Relaxed structures: InGaPAs

A uniaxial stress strained InGaPAs along [0001]. Positive strain is tensile. Indices refer to the conventional cell of the ordered crystal (P3m1). The atoms and the rest of the lattice relaxed, so that the only stress is the imposed one.

InGaPAs (P3m1), relaxed in PBEsol (VASP):
{"group": "P3m1", "cell": {"a": 4.064, "c": 20.154}, "sites": [["As", "1b", "1/3", "2/3", 0.1292], ["As", "1c", "2/3", "1/3", 0.2911], ["As", "1c", "2/3", "1/3", 0.623], ["Ga", "1b", "1/3", "2/3", 0.3311], ["Ga", "1c", "2/3", "1/3", 0.1689], ["Ga", "1c", "2/3", "1/3", 0.836], ["In", "1b", "1/3", "2/3", 0.6744], ["In", "1b", "1/3", "2/3", 0.9984], ["In", "1c", "2/3", "1/3", 0.4933], ["P", "1b", "1/3", "2/3", 0.4483], ["P", "1b", "1/3", "2/3", 0.8008], ["P", "1c", "2/3", "1/3", 0.9534]]}

InGaPAs (P3m1), -1% uniaxial strain along [0001], relaxed in PBEsol (VASP):
{"group": "P3m1", "cell": {"a": 4.072, "c": 19.952}, "sites": [["As", "1b", "1/3", "2/3", 0.1294], ["As", "1c", "2/3", "1/3", 0.2914], ["As", "1c", "2/3", "1/3", 0.6234], ["Ga", "1b", "1/3", "2/3", 0.3309], ["Ga", "1c", "2/3", "1/3", 0.1685], ["Ga", "1c", "2/3", "1/3", 0.8357], ["In", "1b", "1/3", "2/3", 0.6741], ["In", "1b", "1/3", "2/3", 0.9981], ["In", "1c", "2/3", "1/3", 0.493], ["P", "1b", "1/3", "2/3", 0.4487], ["P", "1b", "1/3", "2/3", 0.8012], ["P", "1c", "2/3", "1/3", 0.9537]]}

InGaPAs (P3m1), -2% uniaxial strain along [0001], relaxed in PBEsol (VASP):
{"group": "P3m1", "cell": {"a": 4.082, "c": 19.751}, "sites": [["As", "1b", "1/3", "2/3", 0.1297], ["As", "1c", "2/3", "1/3", 0.2916], ["As", "1c", "2/3", "1/3", 0.6237], ["Ga", "1b", "1/3", "2/3", 0.3306], ["Ga", "1c", "2/3", "1/3", 0.1681], ["Ga", "1c", "2/3", "1/3", 0.8354], ["In", "1b", "1/3", "2/3", 0.6738], ["In", "1b", "1/3", "2/3", 0.9977], ["In", "1c", "2/3", "1/3", 0.4927], ["P", "1b", "1/3", "2/3", 0.4491], ["P", "1b", "1/3", "2/3", 0.8015], ["P", "1c", "2/3", "1/3", 0.9541]]}

InGaPAs (P3m1), -3% uniaxial strain along [0001], relaxed in PBEsol (VASP):
{"group": "P3m1", "cell": {"a": 4.092, "c": 19.549}, "sites": [["As", "1b", "1/3", "2/3", 0.13], ["As", "1c", "2/3", "1/3", 0.2919], ["As", "1c", "2/3", "1/3", 0.6241], ["Ga", "1b", "1/3", "2/3", 0.3302], ["Ga", "1c", "2/3", "1/3", 0.1677], ["Ga", "1c", "2/3", "1/3", 0.835], ["In", "1b", "1/3", "2/3", 0.6735], ["In", "1b", "1/3", "2/3", 0.9973], ["In", "1c", "2/3", "1/3", 0.4923], ["P", "1b", "1/3", "2/3", 0.4495], ["P", "1b", "1/3", "2/3", 0.802], ["P", "1c", "2/3", "1/3", 0.9545]]}

InGaPAs (P3m1), -3% uniaxial strain along [0001], other dimensions held, relaxed in PBEsol (VASP):
{"group": "P3m1", "cell": {"a": 4.064, "c": 19.549}, "sites": [["As", "1b", "1/3", "2/3", 0.1299], ["As", "1c", "2/3", "1/3", 0.2917], ["As", "1c", "2/3", "1/3", 0.6239], ["Ga", "1b", "1/3", "2/3", 0.3302], ["Ga", "1c", "2/3", "1/3", 0.1678], ["Ga", "1c", "2/3", "1/3", 0.8351], ["In", "1b", "1/3", "2/3", 0.6738], ["In", "1b", "1/3", "2/3", 0.9976], ["In", "1c", "2/3", "1/3", 0.4925], ["P", "1b", "1/3", "2/3", 0.4492], ["P", "1b", "1/3", "2/3", 0.8019], ["P", "1c", "2/3", "1/3", 0.9543]]}
